Relaxed structures: BaSnCuSe3

The outermost plane of Se on both faces of a (001) film of BaSnCuSe3 was replaced by S or Te. The film has 12 atoms in its cell. They relaxed, at the in-plane lattice that an earlier step gave it.

A (001) film of BaSnCuSe3, about 9 Å thick (on the ordered crystal's own axes), relaxed in PBEsol (VASP):
12
Lattice="8.8082 0 0 0 4.1332 0 0 0 19.2899" pbc="T T F"
Se 7.537 1.033 6.546
Se 3.52 1.033 6.735
Sn 5.425 3.1 6.677
Ba 1.127 3.1 7.453
Cu 7.188 1.033 8.912
Se 5.821 3.1 9.373
Se 0.578 1.033 9.917
Cu 8.019 3.1 10.378
Ba 5.273 1.033 11.837
Sn 0.974 1.033 12.613
Se 2.879 3.1 12.555
Se 7.671 3.1 12.744

A (001) film of BaSnCuSe3, about 9 Å thick (on the ordered crystal's own axes), with S for the outermost Se, relaxed in PBEsol (VASP):
12
Lattice="8.8082 0 0 0 4.1332 0 0 0 19.1969" pbc="T T F"
S 7.486 1.033 6.658
Sn 5.346 3.1 6.714
S 3.529 1.033 6.812
Ba 1.109 3.1 7.28
Cu 7.152 1.033 8.864
Se 5.827 3.1 9.411
Se 0.573 1.033 9.786
Cu 8.055 3.1 10.332
Ba 5.29 1.033 11.917
S 2.87 3.1 12.385
Sn 1.053 1.033 12.483
S 7.721 3.1 12.539

A (001) film of BaSnCuSe3, about 9 Å thick (on the ordered crystal's own axes), with Te for the outermost Se, relaxed in PBEsol (VASP):
12
Lattice="8.8082 0 0 0 4.1332 0 0 0 19.1969" pbc="T T F"
Te 3.514 1.033 6.024
Te 7.809 1.033 6.23
Sn 5.577 3.1 6.441
Ba 1.308 3.1 7.708
Cu 7.282 1.033 8.789
Se 5.821 3.1 9.152
Se 0.578 1.033 10.045
Cu 7.926 3.1 10.408
Ba 5.092 1.033 11.489
Sn 0.822 1.033 12.755
Te 7.398 3.1 12.967
Te 2.885 3.1 13.173
